Relaxed structures: SnSb2Te4

In a sheet of SnSb2Te4, one Sn atom in 4 was replaced by Fe, Cu or In. All runs used one cell of 28 atoms, in which the atoms and the in-plane lattice relaxed.

Fe substituting for Sn in a sheet of SnSb2Te4, 1 in 4, spin-polarized, relaxed in PBEsol:
28
Lattice="8.5382 0 0 -4.2691 7.3943 0 0 0 24.2228" pbc="T T F"
Te 0 0 6.647
Te -2.065 3.737 6.759
Te 2.065 3.737 6.759
Te 0 7.314 6.759
Sb 2.106 1.216 8.361
Sb 6.432 1.216 8.361
Sb 4.269 4.962 8.361
Sb 0 4.93 8.479
Te 4.269 2.465 10.251
Te 0 2.251 10.442
Te -2.32 6.269 10.442
Te 2.32 6.269 10.442
Fe 0 0 12.111
Sn 4.269 0 12.111
Sn -2.135 3.697 12.111
Sn 2.135 3.697 12.111
Te 1.949 1.125 13.781
Te 6.589 1.125 13.781
Te 4.269 5.143 13.781
Te 0 4.93 13.972
Sb 4.269 2.465 15.744
Sb 0 2.432 15.862
Sb -2.163 6.178 15.862
Sb 2.163 6.178 15.862
Te 4.269 0.08 17.463
Te 2.204 3.657 17.463
Te 6.334 3.657 17.463
Te 0 0 17.576

Cu substituting for Sn in a sheet of SnSb2Te4, 1 in 4, relaxed in PBEsol:
28
Lattice="8.5217 0 0 -4.2608 7.38 0 0 0 24.2228" pbc="T T F"
Te 0 0 6.657
Te -2.049 3.737 6.766
Te 2.049 3.737 6.766
Te 0 7.286 6.766
Sb 2.114 1.221 8.354
Sb 6.408 1.221 8.354
Sb 4.261 4.939 8.354
Sb 0 4.92 8.569
Te 4.261 2.46 10.253
Te 0 2.275 10.412
Te -2.29 6.242 10.412
Te 2.29 6.242 10.412
Cu 0 0 12.111
Sn 4.261 0 12.111
Sn -2.13 3.69 12.111
Sn 2.13 3.69 12.111
Te 1.971 1.138 13.811
Te 6.551 1.138 13.811
Te 4.261 5.105 13.811
Te 0 4.92 13.97
Sb 4.261 2.46 15.654
Sb 0 2.441 15.869
Sb -2.147 6.159 15.869
Sb 2.147 6.159 15.869
Te 4.261 0.094 17.457
Te 2.212 3.643 17.457
Te 6.31 3.643 17.457
Te 0 0 17.566

In substituting for Sn in a sheet of SnSb2Te4, 1 in 4, spin-polarized, relaxed in PBEsol:
28
Lattice="8.5804 0 0 -4.2902 7.4308 0 0 0 24.2228" pbc="T T F"
Te 0 0 6.621
Te -2.143 3.716 6.644
Te 2.143 3.716 6.644
Te 0 7.429 6.644
Sb 2.141 1.236 8.29
Sb 6.44 1.236 8.29
Sb 0 4.954 8.3
Sb 4.29 4.959 8.29
Te 4.29 2.477 10.231
Te 0 2.462 10.262
Te -2.158 6.2 10.262
Te 2.158 6.2 10.262
In 0 0 12.111
Sn 4.29 0 12.111
Sn -2.145 3.715 12.111
Sn 2.145 3.715 12.111
Te 2.132 1.231 13.961
Te 6.448 1.231 13.961
Te 0 4.954 13.992
Te 4.29 4.969 13.961
Sb 0 2.472 15.933
Sb 4.29 2.477 15.923
Sb -2.15 6.195 15.933
Sb 2.15 6.195 15.933
Te 0 0 17.602
Te 4.29 0.002 17.579
Te 2.147 3.714 17.579
Te 6.433 3.714 17.579
